Relaxed structures: AgBi2F8

One point defect at a time was put into AgBi2F8: F vacancy (next to 2 Ag); Bi vacancy. The perfect cell has 33 atoms. Its lattice was held, and the atoms relaxed.

AgBi2F8 (C2/m), relaxed in r2SCAN+D3(BJ)-ATM:
{"group": "C2/m", "cell": {"a": 14.604, "b": 3.637, "c": 5.798, "beta": 108.5}, "sites": [["Ag", "2a", 0, 0, 0], ["Bi", "4i", 0.1757, 0.5, 0.6873], ["F", "4i", 0.0312, 0.5, 0.8282], ["F", "4i", 0.0935, 0, 0.4737], ["F", "4i", 0.1773, 0, 0.968], ["F", "4i", 0.2137, 0.5, 0.3302]]}

A neutral F vacancy (next to 2 Ag) in AgBi2F8 (C2/m), 33-atom cell, relaxed in r2SCAN:
32
Lattice="1.7254 3.6367 -5.5548 -7.358 -1.8184 0.1128 -1.7254 7.2735 5.5548" pbc="T T T"
Ag 1.694 3.71 -5.493
Bi -1.536 1.827 -3.724
F -3.031 3.578 -3.67
F -5.083 1.713 -2.894
F -5.052 5.46 -2.804
F -0.618 3.658 -2.6
F -2.567 1.804 -1.778
F -2.614 5.529 -1.812
Bi -4.158 7.25 -1.69
Bi -4.278 -0.016 -1.636
Bi -4.308 3.648 -1.626
F -6.503 0.085 -0.963
F -6.511 3.557 -0.962
F -6.795 7.265 -0.505
F -4.68 5.464 -0.152
F -4.628 1.798 -0.098
F -4.683 9.1 -0.083
Ag -7.337 1.817 0.061
F -2.719 3.645 0.186
Ag -7.377 5.384 0.216
F -2.595 7.308 0.184
F -2.522 -0.058 0.276
F -0.771 1.906 0.974
F -0.767 5.372 0.966
Bi -3.057 1.822 1.75
Bi -3.083 5.465 1.772
F -4.81 3.646 1.887
F -4.737 7.311 1.891
F -6.828 5.584 2.629
F -2.285 3.658 2.919
F -2.276 7.222 2.946
F -4.326 5.41 3.722

A neutral F vacancy (next to 2 Ag) in AgBi2F8 (C2/m), 33-atom cell, relaxed in PBEsol:
32
Lattice="1.6822 3.5938 -5.613 -7.4433 -1.7969 0.0302 -1.6822 7.1875 5.613" pbc="T T T"
Ag 1.627 3.664 -5.547
Bi -1.618 1.8 -3.835
F -3.122 3.569 -3.731
F -5.149 1.728 -2.936
F -5.157 5.411 -2.828
F -0.634 3.591 -2.718
F -2.662 5.434 -1.876
F -2.64 1.781 -1.85
Bi -4.319 -0.01 -1.696
Bi -4.344 3.604 -1.679
Bi -4.226 7.18 -1.73
F -6.582 0.099 -0.995
F -6.585 3.492 -0.992
F -6.839 7.187 -0.599
F -4.718 5.407 -0.167
F -4.668 1.765 -0.138
Ag 0.019 3.593 -0.061
F -4.736 8.997 -0.133
F -2.762 3.599 0.146
Ag -7.462 5.328 0.15
F -2.558 -0.067 0.216
F -2.613 7.238 0.158
F -0.791 1.907 0.927
F -0.789 5.283 0.929
Bi -3.115 1.799 1.723
Bi -3.123 5.394 1.723
F -4.823 3.591 1.881
F -4.794 7.208 1.87
F -6.858 5.447 2.676
F -2.294 3.604 2.871
F -2.271 7.18 2.865
F -4.33 5.368 3.711

A neutral F vacancy (next to 2 Ag) in AgBi2F8 (C2/m), 33-atom cell, relaxed in r2SCAN+D3(BJ)-ATM:
32
Lattice="1.7337 3.6366 -5.5332 -7.3007 -1.8183 0.1411 -1.7337 7.2732 5.5332" pbc="T T T"
Ag 1.708 3.706 -5.477
Bi -1.495 1.825 -3.688
F -2.999 3.572 -3.647
F -5.043 1.708 -2.871
F -5.007 5.458 -2.787
F -0.603 3.658 -2.566
F -2.583 5.532 -1.786
F -2.53 1.804 -1.747
Bi -4.134 7.251 -1.671
Bi -4.238 -0.017 -1.609
Bi -4.272 3.644 -1.612
F -6.459 0.081 -0.945
F -6.468 3.562 -0.949
F -6.735 7.264 -0.495
F -4.598 1.8 -0.079
F -4.648 5.466 -0.138
F -4.651 9.096 -0.068
Ag -7.278 1.817 0.096
F -2.689 3.646 0.202
Ag -7.32 5.386 0.231
F -2.572 7.309 0.197
F -2.498 -0.062 0.29
F -0.755 1.897 0.988
F -0.751 5.381 0.974
Bi -3.033 1.825 1.763
Bi -3.064 5.465 1.779
F -4.787 3.649 1.887
F -4.71 7.313 1.896
F -6.798 5.595 2.625
F -2.27 3.662 2.931
F -2.265 7.218 2.964
F -4.304 5.408 3.728

A neutral Bi vacancy in AgBi2F8 (C2/m), 33-atom cell, relaxed in r2SCAN:
32
Lattice="1.7254 3.6367 -5.5548 -7.358 -1.8184 0.1128 -1.7254 7.2735 5.5548" pbc="T T T"
F 0.925 5.133 -4.155
F -2.855 3.571 -3.654
Bi -1.244 5.161 -3.705
F -5.002 1.651 -2.701
F -2.721 5.554 -1.986
F -0.6 3.873 -1.922
Bi -4.056 3.47 -1.832
Bi -4.306 7.391 -1.652
F -2.647 1.872 -1.59
Bi -4.139 -0.05 -1.378
F -6.575 4.208 -1.311
F -6.595 7.199 -0.919
F -6.57 0.103 -0.447
Ag -0.007 7.353 -0.19
F -4.744 5.53 -0.089
F -4.776 8.916 -0.13
F -4.608 1.944 -0.007
Ag -7.276 1.939 0.1
F -2.719 4.04 0.212
F -2.758 6.937 0.24
F -2.578 -0.013 0.301
Ag -7.292 9.004 0.273
F -0.593 5.585 0.693
F -0.69 8.861 0.878
Bi -3.429 5.511 1.613
F -4.852 3.985 1.801
F -6.661 1.838 1.99
F -4.856 6.973 2.013
F -2.398 4.043 2.645
F -2.327 6.697 2.771
F -6.901 5.513 2.904
F -4.361 5.317 3.853

A neutral Bi vacancy in AgBi2F8 (C2/m), 33-atom cell, relaxed in PBEsol:
32
Lattice="1.6822 3.5938 -5.613 -7.4433 -1.7969 0.0302 -1.6822 7.1875 5.613" pbc="T T T"
F 0.854 4.997 -4.254
Bi -1.329 5.06 -3.779
F -2.925 3.496 -3.682
F -5.119 1.666 -2.7
F -2.815 5.493 -2.069
F -0.638 3.852 -1.901
Bi -4.116 3.451 -1.832
Bi -4.366 7.316 -1.703
F -2.704 1.826 -1.64
Bi -4.187 -0.029 -1.431
F -6.568 4.163 -1.434
F -6.68 7.175 -1.032
F -6.633 0.087 -0.529
Ag 0.026 7.268 -0.238
F -4.825 8.816 -0.164
F -4.816 5.486 -0.121
Ag -7.352 1.913 0.011
F -4.617 1.913 0.008
F -2.766 3.983 0.173
F -2.801 6.855 0.182
Ag -7.367 8.898 0.184
F -2.645 -0.048 0.269
F -0.586 5.524 0.637
F -0.666 8.778 0.847
Bi -3.471 5.449 1.591
F -4.917 3.94 1.782
F -6.737 1.801 1.894
F -4.873 6.935 2.014
F -2.443 3.939 2.614
F -2.293 6.6 2.713
F -6.942 5.476 2.919
F -4.366 5.265 3.839
